Computed properties of BaZnPH (P3m1)

The starting structure is a calculated one from the Alexandria database (agm005180756).

Method
We optimised the atoms and lattice with plane-wave r2SCAN in VASP, keeping the symmetry. For comparison we relaxed it with the hybrid HSE06 (VASP).

Computing times, on virtual CPUs of a shared Intel Xeon server
Method | k-points | One run
r2SCAN (VASP) | 8×8×6 | not given
rSCAN (GPAW) | 8×8×6 | 79 s on 2 CPUs
TASK (GPAW) | 8×8×6 | 45 s on 2 CPUs
DSH (VASP) | 4×4×3 | not given
HSE06 (VASP) | 4×4×3 | not given
RPA@r2SCAN (VASP) | n/a | not given
One run is the wall time to compute the 4-atom cell from scratch, at fixed geometry with those k-points, plus any analysis of its bands, orbitals and charges, which differs between methods. One run of DSH (VASP) leaves out the run for its permittivity. Semilocal runs correct the energies, forces and stresses of HSE06 (VASP) for a coarse k-mesh, and a single run's time leaves them out. The RPA's time for a cell covers about twenty starts of its program, on the primitive cell and several k-meshes, which count as one run.

The formation energy's elemental references include orthorhombic P. A mobility here is the drift mobility that phonons alone allow, with no impurities, defects or alloy disorder; a Hall mobility can be 0.6 to 2 times that. It is from the Boltzmann equation at the r2SCAN geometry, with bands fitted to a separate HSE06 run and spin–orbit coupling added. The phonons and couplings are PBEsol's, as the program for them takes no meta-GGA. The phonons are adjusted to match the speeds of sound and zone-centre vibrations of r2SCAN (VASP), and PBEsol's permittivity is lowered by a rule tuned to measured ones. In tests with r2SCAN the mobility was 0.7 to 1.2 times the highest measured one for the purest crystals (Si, Ge, GaAs and InP). Across 33 crystals this ratio was typically 1.3, as it was with PBEsol, and between 0.8 and 5 in four cases out of five. A change of under about 10% can be numerical. For electrons, two kinds of valley lie so close in energy that HSE06's usual error could change the mobility greatly. The HSE06 k-mesh is coarse, which can put its gap about 0.05 eV off.

Structure
{"space_group": "P3m1 (No. 156)", "abc_angstrom": [4.223, 4.223, 5.038], "angles": [90, 90, 120], "sites": [["H", "1b", 0.3333, 0.6667, 0.1219], ["P", "1c", 0.6667, 0.3333, 0.5445], ["Zn", "1b", 0.3333, 0.6667, 0.4636], ["Ba", "1a", 0, 0, 0.0006]]}

Stability
At 0 K, r2SCAN finds no imaginary vibration at the zone centre. The RPA's numerical error is about 5 meV per atom in a crystal with a clear gap and 15 in one without, or at times three times that, so it doesn't resolve smaller differences. In RPA@r2SCAN (VASP), at the r2SCAN geometry, this crystal's formation energy from the elements is −0.818 eV/atom.

Properties
Property | r2SCAN | HSE06
Band gap (eV) | 1.69 | 2.15
Formation energy (eV/atom) | −0.837 | −0.783
Volume per atom (Å³) | 19.45 | 19.51
Electron mobility at 300 K (mean over directions), in cm²/(V s) | 123 | n/a

In r2SCAN the gap is indirect; the valence edge is mainly P p and H s; the conduction edge is mainly Zn s and P s. LDA in the program GPAW disagrees on the band gap, giving 1.09 eV.